Relaxed structures: HfH2

In HfH2, every H atom was replaced by F or Cl. Each began in the structure of HfH2, and the atoms and the lattice relaxed within its symmetry.

HfH2 (I4/mmm), relaxed in r2SCAN (VASP):
{"group": "I4/mmm", "cell": {"a": 3.457, "c": 4.298}, "sites": [["H", "4d", 0, 0.5, 0.25], ["Hf", "2a", 0, 0, 0]]}

HfF2 (I4/mmm), unstable to distortion according to a learned potential, relaxed in r2SCAN (VASP):
{"group": "I4/mmm", "cell": {"a": 3.939, "c": 4.688}, "sites": [["F", "4d", 0, 0.5, 0.25], ["Hf", "2a", 0, 0, 0]]}

HfF2 (I4/mmm), unstable to distortion according to a learned potential, relaxed in PBEsol (VASP):
{"group": "I4/mmm", "cell": {"a": 3.919, "c": 4.676}, "sites": [["F", "4d", 0, 0.5, 0.25], ["Hf", "2a", 0, 0, 0]]}

HfF2 (I4/mmm), unstable to distortion according to a learned potential, relaxed in LDA (SIESTA):
{"group": "I4/mmm", "cell": {"a": 3.882, "c": 4.625}, "sites": [["F", "4d", 0, 0.5, 0.25], ["Hf", "2a", 0, 0, 0]]}

HfCl2 (Fm-3m), relaxed in r2SCAN (VASP):
{"group": "Fm-3m", "cell": {"a": 6.206}, "sites": [["Cl", "8c", 0.25, 0.25, 0.25], ["Hf", "4a", 0, 0, 0]]}

HfCl2 (Fm-3m), relaxed in LDA (SIESTA):
{"group": "Fm-3m", "cell": {"a": 6.078}, "sites": [["Cl", "8c", 0.25, 0.25, 0.25], ["Hf", "4a", 0, 0, 0]]}
